Crystal record: Ru5Ni5IrCo (Imm2)

Ru5Ni5IrCo was derived from Ru5Ir6Co (Immm) by replacing 83.3% of the Ir by Ni in an ordered pattern.

How was it computed?
r2SCAN: meta-GGA DFT (our DFT code), gave the structure
PBEsol: plane-wave DFT (our DFT code), relaxed for itself
PET-OMat-S: machine-learned potential, relaxed for itself

Computing times, on virtual CPUs of a shared AMD EPYC server
Method | k-points | One run
r2SCAN (our DFT code) | 9×9×9 | 3.4 min on 4 CPUs
r2SCAN (VASP) | 9×9×9 | not given
PBEsol (our DFT code) | 9×9×9 | 2.5 min on 4 CPUs
PET-OMat-S | n/a | under 1 s on 1 CPU
PBEsol+DMFT (w2dynamics) | 10×10×10 | not given
One run is the wall time to compute the 12-atom cell from scratch, at fixed geometry with those k-points, plus any analysis of its bands, orbitals and charges, which differs between methods. DMFT's k-points and times are for primitive cells, which can have fewer atoms, and one run covers its bands and all the iterations of its loop.

r2SCAN tends to overstate a metal's moments. Bulk Ru5Ni5IrCo was computed with parallel spins. At its relaxed geometry under PBEsol, the lower of two antiparallel starts ends within 15 meV per magnetic atom, so the true order is left open. That test may not hold for r2SCAN, which finds much larger moments.

What does the calculation predict?
Property | r2SCAN | PBEsol | PET-OMat-S
Formation energy (eV/atom) | 0.140 | 0.133 | 0.134
Spin moment per atom (μB) | 0.56 | 0.18 | n/a
Volume per atom (Å³) | 12.27 | 12.02 | 12.45
Bulk modulus (GPa) | n/a | n/a | 242

It has no band gap in r2SCAN, and the states at the Fermi level are mainly Ru d and Ni d. Dynamical mean-field theory (PBEsol+DMFT in w2dynamics; U = 7.3 eV and J = 0.88 eV on Co d; U = 8.5 eV and J = 0.93 eV on Ni d; U = 4.7 eV and J = 0.62 eV on Ru d) describes the paramagnet at 600 K. Such results depend on U and J. The paramagnet is a metal whose quasiparticles are damped, so its mass enhancement is rough. It has a mass enhancement of 1.7 and unscreened d moments of up to 1.1 μB.

What is known of its stability?
At 0 K, PET-OMat-S finds no imaginary vibration in a supercell of 24 atoms. In r2SCAN it is unstable against its elements.

Where are the atoms?
data_Ru5Ni5IrCo
_symmetry_space_group_name_H-M 'Imm2'
_symmetry_Int_Tables_number 44
_cell_length_a 3.617
_cell_length_b 11.007
_cell_length_c 7.399
_cell_angle_alpha 90
_cell_angle_beta 90
_cell_angle_gamma 90
loop_
_atom_site_label
_atom_site_fract_x
_atom_site_fract_y
_atom_site_fract_z
Co1 0 0 0.9936
Ru1 0 0 0.5031
Ru2 0 0.328 0.0026
Ru3 0 0.3326 0.4973
Ir1 0.5 0 0.2485
Ni1 0 0.5 0.2541
Ni2 0 0.1645 0.7499
Ni3 0 0.1652 0.2505